Relaxed structures: SrCuO2

The amount of Al in SrCuO2 was varied, by putting it in place of one Cu atom in cells of 48, 32 and 16 atoms. In each cell the atoms and the lattice relaxed.

SrCuO2 (P4/mmm), relaxed in PBEsol+D3(BJ) (GPAW):
{"group": "P4/mmm", "cell": {"a": 3.882, "c": 3.373}, "sites": [["Cu", "1d", 0.5, 0.5, 0.5], ["O", "2e", 0, 0.5, 0.5], ["Sr", "1a", 0, 0, 0]]}

Al substituting for Cu in SrCuO2 (P4/mmm), 8.33% Al, relaxed in r2SCAN (our DFT code):
{"group": "I4/mmm", "cell": {"a": 7.829, "c": 20.634}, "sites": [["Al", "2b", 0, 0, 0.5], ["Cu", "2a", 0, 0, 0], ["Cu", "4c", 0, 0.5, 0], ["Cu", "4e", 0, 0, 0.1677], ["Cu", "4e", 0, 0, 0.3348], ["Cu", "8g", 0, 0.5, 0.1664], ["O", "8i", 0, 0.2491, 0], ["O", "8j", 0, 0.2356, 0.5], ["O", "16n", 0, 0.25, 0.1671], ["O", "16n", 0, 0.25, 0.3344], ["Sr", "8f", 0.25, 0.25, 0.25], ["Sr", "16m", 0.2466, 0.2466, 0.0844]]}

Al substituting for Cu in SrCuO2 (P4/mmm), 8.33% Al, relaxed in PBEsol (our DFT code):
{"group": "I4/mmm", "cell": {"a": 7.786, "c": 20.491}, "sites": [["Al", "2a", 0, 0, 0], ["Cu", "2b", 0, 0, 0.5], ["Cu", "4c", 0, 0.5, 0], ["Cu", "4e", 0, 0, 0.1646], ["Cu", "4e", 0, 0, 0.3323], ["Cu", "8g", 0, 0.5, 0.1663], ["O", "8i", 0, 0.2379, 0], ["O", "8j", 0, 0.2494, 0.5], ["O", "16n", 0, 0.2499, 0.3328], ["O", "16n", 0, 0.25, 0.1655], ["Sr", "8f", 0.25, 0.25, 0.25], ["Sr", "16m", 0.2464, 0.2464, 0.4155]]}

Al substituting for Cu in SrCuO2 (P4/mmm), 8.33% Al, relaxed in HSE06 (our DFT code):
{"group": "I4/mmm", "cell": {"a": 7.852, "c": 20.588}, "sites": [["Al", "2b", 0, 0, 0.5], ["Cu", "2a", 0, 0, 0], ["Cu", "4c", 0, 0.5, 0], ["Cu", "4e", 0, 0, 0.1676], ["Cu", "4e", 0, 0, 0.3345], ["Cu", "8g", 0, 0.5, 0.1664], ["O", "8i", 0, 0.2434, 0], ["O", "8j", 0, 0.2336, 0.5], ["O", "16n", 0, 0.2502, 0.1671], ["O", "16n", 0, 0.2502, 0.3341], ["Sr", "8f", 0.25, 0.25, 0.25], ["Sr", "16m", 0.2471, 0.2471, 0.0839]]}

Al substituting for Cu in SrCuO2 (P4/mmm), 12.5% Al, relaxed in r2SCAN (our DFT code):
{"group": "I4/mmm", "cell": {"a": 7.837, "c": 13.742}, "sites": [["Al", "2b", 0, 0, 0.5], ["Cu", "2a", 0, 0, 0], ["Cu", "4c", 0, 0.5, 0], ["Cu", "4d", 0, 0.5, 0.25], ["Cu", "4e", 0, 0, 0.2541], ["O", "8i", 0, 0.2493, 0], ["O", "8j", 0, 0.2351, 0.5], ["O", "16n", 0, 0.2499, 0.2522], ["Sr", "16m", 0.2462, 0.2462, 0.126]]}

Al substituting for Cu in SrCuO2 (P4/mmm), 12.5% Al, relaxed in PBEsol (our DFT code):
{"group": "I4/mmm", "cell": {"a": 7.794, "c": 13.644}, "sites": [["Al", "2b", 0, 0, 0.5], ["Cu", "2a", 0, 0, 0], ["Cu", "4c", 0, 0.5, 0], ["Cu", "4d", 0, 0.5, 0.25], ["Cu", "4e", 0, 0, 0.2551], ["O", "8i", 0, 0.2495, 0], ["O", "8j", 0, 0.2373, 0.5], ["O", "16n", 0, 0.25, 0.2525], ["Sr", "16m", 0.2459, 0.2459, 0.126]]}

Al substituting for Cu in SrCuO2 (P4/mmm), 12.5% Al, relaxed in HSE06 (our DFT code):
{"group": "I4/mmm", "cell": {"a": 7.861, "c": 13.712}, "sites": [["Al", "2b", 0, 0, 0.5], ["Cu", "2a", 0, 0, 0], ["Cu", "4c", 0, 0.5, 0], ["Cu", "4d", 0, 0.5, 0.25], ["Cu", "4e", 0, 0, 0.2533], ["O", "8i", 0, 0.2432, 0], ["O", "8j", 0, 0.2334, 0.5], ["O", "16n", 0, 0.2501, 0.2518], ["Sr", "16m", 0.2468, 0.2468, 0.1256]]}

Al substituting for Cu in SrCuO2 (P4/mmm), 12.5% Al, relaxed in HISS (our DFT code):
{"group": "I4/mmm", "cell": {"a": 7.838, "c": 13.635}, "sites": [["Al", "2a", 0, 0, 0], ["Cu", "2b", 0, 0, 0.5], ["Cu", "4c", 0, 0.5, 0], ["Cu", "4d", 0, 0.5, 0.25], ["Cu", "4e", 0, 0, 0.2475], ["O", "8i", 0, 0.2321, 0], ["O", "8j", 0, 0.2376, 0.5], ["O", "16n", 0, 0.2507, 0.2485], ["Sr", "16m", 0.247, 0.247, 0.3751]]}

Al substituting for Cu in SrCuO2 (P4/mmm), 25% Al, relaxed in r2SCAN (our DFT code):
{"group": "I4/mmm", "cell": {"a": 7.874, "c": 6.835}, "sites": [["Al", "2a", 0, 0, 0], ["Cu", "2b", 0, 0, 0.5], ["Cu", "4c", 0, 0.5, 0], ["O", "8i", 0, 0.2328, 0], ["O", "8j", 0, 0.2495, 0.5], ["Sr", "8f", 0.25, 0.25, 0.25]]}

Al substituting for Cu in SrCuO2 (P4/mmm), 25% Al, relaxed in PBEsol (our DFT code):
{"group": "I4/mmm", "cell": {"a": 7.83, "c": 6.784}, "sites": [["Al", "2a", 0, 0, 0], ["Cu", "2b", 0, 0, 0.5], ["Cu", "4c", 0, 0.5, 0], ["O", "8i", 0, 0.235, 0], ["O", "8j", 0, 0.2497, 0.5], ["Sr", "8f", 0.25, 0.25, 0.25]]}

Al substituting for Cu in SrCuO2 (P4/mmm), 25% Al, relaxed in PBEsol+D3(BJ) (GPAW):
{"group": "I4/mmm", "cell": {"a": 7.817, "c": 6.685}, "sites": [["Al", "2a", 0, 0, 0], ["Cu", "2b", 0, 0, 0.5], ["Cu", "4c", 0, 0.5, 0], ["O", "8i", 0, 0.2354, 0], ["O", "8j", 0, 0.2499, 0.5], ["Sr", "8f", 0.25, 0.25, 0.25]]}

Al substituting for Cu in SrCuO2 (P4/mmm), 25% Al, relaxed in LAK (VASP):
{"group": "I4/mmm", "cell": {"a": 7.975, "c": 6.911}, "sites": [["Al", "2a", 0, 0, 0], ["Cu", "2b", 0, 0, 0.5], ["Cu", "4c", 0, 0.5, 0], ["O", "8i", 0, 0.2305, 0], ["O", "8j", 0, 0.25, 0.5], ["Sr", "8f", 0.25, 0.25, 0.25]]}

Al substituting for Cu in SrCuO2 (P4/mmm), 25% Al, relaxed in HSE06 (our DFT code):
{"group": "I4/mmm", "cell": {"a": 7.901, "c": 6.82}, "sites": [["Al", "2a", 0, 0, 0], ["Cu", "2b", 0, 0, 0.5], ["Cu", "4c", 0, 0.5, 0], ["O", "8i", 0, 0.2314, 0], ["O", "8j", 0, 0.2417, 0.5], ["Sr", "8f", 0.25, 0.25, 0.25]]}

Al substituting for Cu in SrCuO2 (P4/mmm), 25% Al, relaxed in HISS (our DFT code):
{"group": "I4/mmm", "cell": {"a": 7.886, "c": 6.781}, "sites": [["Al", "2a", 0, 0, 0], ["Cu", "2b", 0, 0, 0.5], ["Cu", "4c", 0, 0.5, 0], ["O", "8i", 0, 0.2308, 0], ["O", "8j", 0, 0.2362, 0.5], ["Sr", "8f", 0.25, 0.25, 0.25]]}
